GeHfS2Te2 (P-3m1)

GeHfS2Te2 was built from ZrSnS2Te2 (P-3m1; itself made from ZrTiS4 by substitution) by replacing Zr by Ge, then replacing Sn by Hf.

We optimised the atoms and lattice with plane-wave r2SCAN+rVV10 in VASP, keeping the symmetry. For comparison we relaxed it with rev-vdW-DF2 (VASP) and BEEF-vdW (VASP).

Computing times, on virtual CPUs of a shared Intel Xeon server
Method | k-points | One run
r2SCAN+rVV10 (VASP) | 11×11×3 | 5.5 min on 1 CPU
rev-vdW-DF2 (VASP) | 11×11×3 | 1.9 min on 1 CPU
BEEF-vdW (VASP) | 11×11×3 | 3.2 min on 1 CPU
r2SCAN (VASP) | 11×11×3 | 4.1 min on 1 CPU
HSE06 (VASP) | 12×12×4 | 27 min on 16 CPUs
One run is the wall time to compute the 6-atom cell from scratch, at fixed geometry with those k-points, plus any analysis of its bands, orbitals and charges, which differs between methods. HSE06 (VASP) takes its exact exchange from every second k-point along each axis.

The formation energy's elemental references include the S8 molecule. BEEF-vdW is a GGA with nonlocal correlation for dispersion forces, fitted with surface chemistry in mind. The density of states is a broadened average over interpolated bands, and can be 20% or more from the value at the Fermi level itself.

The crystal is trigonal, P-3m1 (No. 164), with a = 3.664 Å, c = 12.554 Å. Its sites are S 2d (2/3, 1/3, 0.3943); Ge 1b (0, 0, 1/2); Hf 1a (0, 0, 0); Te 2d (1/3, 2/3, 0.1504).

Method | Formation energy (eV/atom) | Volume per atom (Å³) | Density of states at E_F (states/eV per atom)
r2SCAN+rVV10 | −0.561 | 24.33 | 0.25
rev-vdW-DF2 | −0.514 | 23.86 | 0.31
BEEF-vdW | −0.442 | 25.69 | 0.30

It has no band gap in r2SCAN+rVV10, and the states at the Fermi level are mainly Te p, Hf d and S p. It has none in HSE06 either.